Relaxed structures: ZrGeO4

Films of ZrGeO4 with (100) faces were cut to different thicknesses. Each has the bulk's composition, and bare surfaces. Indices refer to the conventional cell of the ordered crystal (C2/m). The in-plane lattice was held at the bulk's, and all atoms relaxed.

The (100) surface of ZrGeO4 (C2/m), 5.6 Å film, relaxed in PBEsol:
12
Lattice="3.8625 0 0 0 7.1542 0 0 0 17.1543" pbc="T T F"
O 0 0.829 6.694
O 0 4.088 6.694
Zr 0 6.036 7.256
Ge 0 2.459 7.446
O 1.931 6.036 7.835
O 1.931 2.459 7.855
O 0 2.459 9.299
O 0 6.036 9.319
Ge 1.931 2.459 9.709
Zr 1.931 6.036 9.898
O 1.931 0.829 10.46
O 1.931 4.088 10.46

The (100) surface of ZrGeO4 (C2/m), 11.2 Å film, relaxed in PBEsol:
24
Lattice="3.8625 0 0 0 7.1542 0 0 0 22.7778" pbc="T T F"
O 0 4.125 6.578
O 0 0.807 6.691
Ge 0 2.487 7.292
Zr 0 6.01 7.324
O 1.931 2.542 7.691
O 1.931 6.005 7.883
O 0 2.543 9.147
O 0 5.813 9.423
Ge 1.931 2.444 9.508
Zr 1.931 6.039 10.04
O 1.931 0.821 10.143
O 1.931 3.864 10.609
O 1.931 5.971 12.169
O 1.931 1.86 12.634
Zr 1.931 3.796 12.738
Ge 1.931 0.237 13.27
O 0 4.022 13.355
O 0 0.138 13.631
O 1.931 3.831 14.894
O 1.931 0.139 15.087
Ge 0 0.194 15.486
Zr 0 3.825 15.454
O 0 1.874 16.087
O 0 5.71 16.2

The (100) surface of ZrGeO4 (C2/m), 16.9 Å film, relaxed in PBEsol:
36
Lattice="3.8625 0 0 0 7.1542 0 0 0 28.4012" pbc="T T F"
O 0 4.123 6.592
O 0 0.832 6.706
Ge 0 2.499 7.338
Zr 0 6.022 7.295
O 1.931 2.566 7.746
O 1.931 6.029 7.847
O 0 2.538 9.198
O 0 5.782 9.381
Ge 1.931 2.442 9.567
Zr 1.931 6.004 9.992
O 1.931 0.789 10.135
O 1.931 3.887 10.644
O 1.931 5.992 12.134
O 1.931 1.943 12.502
Zr 1.931 3.861 12.807
Ge 1.931 0.326 13.11
O 0 4.096 13.421
O 0 0.293 13.477
O 1.931 0.151 14.924
O 1.931 3.503 14.981
Ge 0 0.118 15.291
Zr 0 3.737 15.594
O 0 5.656 15.899
O 0 1.607 16.267
O 0 3.712 17.758
O 0 6.81 18.266
Zr 0 1.594 18.409
Ge 0 5.157 18.834
O 1.931 1.816 19.02
O 1.931 5.061 19.203
O 0 1.569 20.554
O 0 5.033 20.655
Zr 1.931 1.576 21.106
Ge 1.931 5.099 21.063
O 1.931 6.766 21.695
O 1.931 3.475 21.809
